Relaxed structures: MoMnFeZn

In MoMnFeZn, every Fe atom was replaced by Co, Ru or Os. Each began in the structure of MoMnFeZn, and the atoms and the lattice relaxed within its symmetry.

MoMnRuZn (F-43m), held on the lattice of MoMnFeZn, spin-polarized, relaxed in PBEsol (GPAW):
{"group": "F-43m", "cell": {"a": 5.797}, "sites": [["Mn", "4d", 0.25, 0.25, 0.75], ["Mo", "4a", 0, 0, 0], ["Ru", "4c", 0.25, 0.25, 0.25], ["Zn", "4b", 0, 0, 0.5]]}
